Relaxed structures: TaSe2

The amount of Sb in a sheet of TaSe2 was varied, by putting it in place of one Ta atom in cells of 36, 21 and 12 atoms. In each cell the atoms and the in-plane lattice relaxed.

Sb substituting for Ta in a sheet of TaSe2, 8.33% Sb, relaxed in PBE (GPAW):
36
Lattice="-10.5237 -6.0759 0 10.5237 -6.0759 0 0 0 16.3914" pbc="T T F"
Se -6.945 -8.135 6.508
Se 6.945 -8.135 6.508
Se 0 -7.904 6.474
Se -8.599 -5.162 6.474
Se 8.599 -5.162 6.474
Se -5.197 -5.108 6.508
Se 5.197 -5.108 6.508
Se -1.748 -4.985 6.508
Se 1.748 -4.985 6.508
Se -3.439 -8.141 6.571
Se 3.439 -8.141 6.571
Se 0 -1.946 6.571
Sb 0 -10.126 8.196
Ta -8.649 -7.125 8.196
Ta -5.241 -7.1 8.196
Ta 5.241 -7.1 8.196
Ta 8.649 -7.125 8.196
Ta -1.725 -6.965 8.196
Ta 1.725 -6.965 8.196
Ta -6.924 -4.137 8.196
Ta -3.508 -4.051 8.196
Ta 3.508 -4.051 8.196
Ta 6.924 -4.137 8.196
Ta 0 -4.027 8.196
Se -3.439 -8.141 9.82
Se 3.439 -8.141 9.82
Se 0 -1.946 9.82
Se -6.945 -8.135 9.883
Se 6.945 -8.135 9.883
Se 0 -7.904 9.918
Se -8.599 -5.162 9.918
Se 8.599 -5.162 9.918
Se -5.197 -5.108 9.883
Se 5.197 -5.108 9.883
Se -1.748 -4.985 9.883
Se 1.748 -4.985 9.883

Sb substituting for Ta in a sheet of TaSe2, 14.3% Sb, relaxed in PBE (GPAW):
21
Lattice="-8.8488 3.0653 0 1.7698 -9.196 0 0 0 16.3914" pbc="T T F"
Se -0.166 -8.299 6.516
Se -5.118 -5.19 6.516
Se -1.68 -5.151 6.53
Se -3.621 -2.1 6.53
Se -0.008 -1.945 6.53
Se -7.104 -1.837 6.516
Se -5.309 1.022 6.486
Ta -1.842 -7.198 8.196
Sb -7.079 -4.087 8.196
Ta -3.418 -4.088 8.196
Ta -0.06 -3.981 8.196
Ta -1.831 -1.126 8.196
Ta -5.313 -0.937 8.196
Ta -7.004 2.004 8.196
Se -0.166 -8.299 9.875
Se -5.118 -5.19 9.875
Se -1.68 -5.151 9.862
Se -3.621 -2.1 9.862
Se -0.008 -1.945 9.862
Se -7.104 -1.837 9.875
Se -5.309 1.022 9.906

Sb substituting for Ta in a sheet of TaSe2, 25% Sb, relaxed in PBE (GPAW):
12
Lattice="7.1953 0 0 -3.5977 6.2313 0 0 0 16.3914" pbc="T T F"
Se 1.924 0.966 6.481
Se 5.271 0.966 6.481
Se 0 4.299 6.481
Se 3.598 4.154 6.603
Ta 3.598 1.985 8.196
Sb 0 2.077 8.196
Ta -1.719 5.239 8.196
Ta 1.719 5.239 8.196
Se 3.598 4.154 9.789
Se 1.924 0.966 9.91
Se 5.271 0.966 9.91
Se 0 4.299 9.91
